Relaxed structures: SiO2

Biaxial strain was applied to SiO2 in the (001) plane. Positive strain is tensile. The atoms and the rest of the lattice relaxed, so that the only stress is the imposed one.

SiO2 (Fddd), relaxed in BLYP (SIESTA):
{"group": "Fddd", "origin": 2, "cell": {"a": 4.78, "b": 9.618, "c": 14.997}, "sites": [["O", "16d", 0, 0, 0.5], ["O", "16f", 0.125, 0.3092, 0.125], ["Si", "16g", 0.125, 0.125, 0.438]]}

SiO2 (Fddd), -0.5% biaxial strain in the (001) plane, relaxed in PBEsol (VASP):
{"group": "Fddd", "origin": 2, "cell": {"a": 4.715, "b": 9.436, "c": 14.888}, "sites": [["O", "16d", 0, 0, 0.5], ["O", "16f", 0.125, 0.3102, 0.125], ["Si", "16g", 0.125, 0.125, 0.4381]]}

SiO2 (Fddd), -0.5% biaxial strain in the (001) plane, relaxed in BLYP (SIESTA):
{"group": "Fddd", "origin": 2, "cell": {"a": 4.756, "b": 9.57, "c": 15.083}, "sites": [["O", "16d", 0, 0, 0.5], ["O", "16f", 0.125, 0.3086, 0.125], ["Si", "16g", 0.125, 0.125, 0.4379]]}

SiO2 (Fddd), +0.5% biaxial strain in the (001) plane, relaxed in PBEsol (VASP):
{"group": "Fddd", "origin": 2, "cell": {"a": 4.762, "b": 9.531, "c": 14.715}, "sites": [["O", "16d", 0, 0, 0.5], ["O", "16f", 0.125, 0.3115, 0.125], ["Si", "16g", 0.125, 0.125, 0.4382]]}

SiO2 (Fddd), +0.5% biaxial strain in the (001) plane, relaxed in BLYP (SIESTA):
{"group": "Fddd", "origin": 2, "cell": {"a": 4.804, "b": 9.666, "c": 14.91}, "sites": [["O", "16c", 0, 0, 0], ["O", "16f", 0.125, 0.3098, 0.625], ["Si", "16g", 0.125, 0.125, 0.312]]}

SiO2 (Fddd), +1% biaxial strain in the (001) plane, relaxed in PBEsol (VASP):
{"group": "Fddd", "origin": 2, "cell": {"a": 4.786, "b": 9.578, "c": 14.627}, "sites": [["O", "16c", 0, 0, 0], ["O", "16f", 0.125, 0.3121, 0.625], ["Si", "16g", 0.125, 0.125, 0.3117]]}

SiO2 (Fddd), +1% biaxial strain in the (001) plane, relaxed in BLYP (SIESTA):
{"group": "Fddd", "origin": 2, "cell": {"a": 4.828, "b": 9.715, "c": 14.822}, "sites": [["O", "16d", 0, 0, 0.5], ["O", "16f", 0.125, 0.3104, 0.125], ["Si", "16g", 0.125, 0.125, 0.4381]]}

SiO2 (Fddd), +1% biaxial strain in the (001) plane, other dimensions held, relaxed in PBEsol (VASP):
{"group": "Fddd", "origin": 2, "cell": {"a": 4.786, "b": 9.578, "c": 14.802}, "sites": [["O", "16d", 0, 0, 0.5], ["O", "16f", 0.125, 0.3134, 0.125], ["Si", "16g", 0.125, 0.125, 0.4384]]}

SiO2 (Fddd), +1% biaxial strain in the (001) plane, other dimensions held, relaxed in BLYP (SIESTA):
{"group": "Fddd", "origin": 2, "cell": {"a": 4.828, "b": 9.715, "c": 14.998}, "sites": [["O", "16d", 0, 0, 0.5], ["O", "16f", 0.125, 0.3115, 0.125], ["Si", "16g", 0.125, 0.125, 0.4382]]}
